Relaxed structures: In2Ga3AsSb4

In In2Ga3AsSb4, every Sb atom was replaced by P or Bi. Each began in the structure of In2Ga3AsSb4, and the atoms and the lattice relaxed within its symmetry.

In2Ga3AsSb4 (Imm2), relaxed in PBEsol:
{"group": "Imm2", "cell": {"a": 4.368, "b": 4.379, "c": 30.985}, "sites": [["As", "2b", 0, 0.5, 0.6528], ["Ga", "2a", 0, 0, 0.0002], ["Ga", "2a", 0, 0, 0.1948], ["Ga", "2a", 0, 0, 0.4026], ["In", "2a", 0, 0, 0.6043], ["In", "2a", 0, 0, 0.7985], ["Sb", "2b", 0, 0.5, 0.0484], ["Sb", "2b", 0, 0.5, 0.243], ["Sb", "2b", 0, 0.5, 0.4513], ["Sb", "2b", 0, 0.5, 0.8541]]}

In2Ga3AsP4 (Imm2), relaxed in r2SCAN:
{"group": "Imm2", "cell": {"a": 3.996, "b": 4.007, "c": 28.536}, "sites": [["As", "2a", 0, 0, 0.8465], ["Ga", "2b", 0, 0.5, 0.0045], ["Ga", "2b", 0, 0.5, 0.5969], ["Ga", "2b", 0, 0.5, 0.7974], ["In", "2b", 0, 0.5, 0.1971], ["In", "2b", 0, 0.5, 0.4044], ["P", "2a", 0, 0, 0.0507], ["P", "2a", 0, 0, 0.2514], ["P", "2a", 0, 0, 0.4587], ["P", "2a", 0, 0, 0.6426]]}

In2Ga3AsP4 (Imm2), relaxed in PBEsol:
{"group": "Imm2", "cell": {"a": 3.986, "b": 3.996, "c": 28.41}, "sites": [["As", "2a", 0, 0, 0.8465], ["Ga", "2b", 0, 0.5, 0.0045], ["Ga", "2b", 0, 0.5, 0.597], ["Ga", "2b", 0, 0.5, 0.7972], ["In", "2b", 0, 0.5, 0.197], ["In", "2b", 0, 0.5, 0.4045], ["P", "2a", 0, 0, 0.0507], ["P", "2a", 0, 0, 0.2513], ["P", "2a", 0, 0, 0.4587], ["P", "2a", 0, 0, 0.6427]]}

In2Ga3AsBi4 (Imm2), relaxed in PBEsol:
{"group": "Imm2", "cell": {"a": 4.476, "b": 4.5, "c": 31.917}, "sites": [["As", "2a", 0, 0, 0.6527], ["Bi", "2a", 0, 0, 0.0503], ["Bi", "2a", 0, 0, 0.2412], ["Bi", "2a", 0, 0, 0.4519], ["Bi", "2a", 0, 0, 0.8532], ["Ga", "2b", 0, 0.5, 0.0017], ["Ga", "2b", 0, 0.5, 0.1924], ["Ga", "2b", 0, 0.5, 0.4026], ["In", "2b", 0, 0.5, 0.6069], ["In", "2b", 0, 0.5, 0.7971]]}

In2Ga3AsBi4 (Imm2), held on the lattice of In2Ga3AsSb4, relaxed in r2SCAN:
{"group": "Imm2", "cell": {"a": 4.394, "b": 4.405, "c": 31.025}, "sites": [["As", "2a", 0, 0, 0.6529], ["Bi", "2a", 0, 0, 0.0502], ["Bi", "2a", 0, 0, 0.241], ["Bi", "2a", 0, 0, 0.4519], ["Bi", "2a", 0, 0, 0.8535], ["Ga", "2b", 0, 0.5, 0.0015], ["Ga", "2b", 0, 0.5, 0.1923], ["Ga", "2b", 0, 0.5, 0.4026], ["In", "2b", 0, 0.5, 0.6068], ["In", "2b", 0, 0.5, 0.7972]]}

In2Ga3AsBi4 (Imm2), held on the lattice of In2Ga3AsSb4, relaxed in PBEsol:
{"group": "Imm2", "cell": {"a": 4.382, "b": 4.394, "c": 30.813}, "sites": [["As", "2b", 0, 0.5, 0.6531], ["Bi", "2b", 0, 0.5, 0.0503], ["Bi", "2b", 0, 0.5, 0.2408], ["Bi", "2b", 0, 0.5, 0.452], ["Bi", "2b", 0, 0.5, 0.8534], ["Ga", "2a", 0, 0, 0.0016], ["Ga", "2a", 0, 0, 0.192], ["Ga", "2a", 0, 0, 0.4026], ["In", "2a", 0, 0, 0.6071], ["In", "2a", 0, 0, 0.797]]}
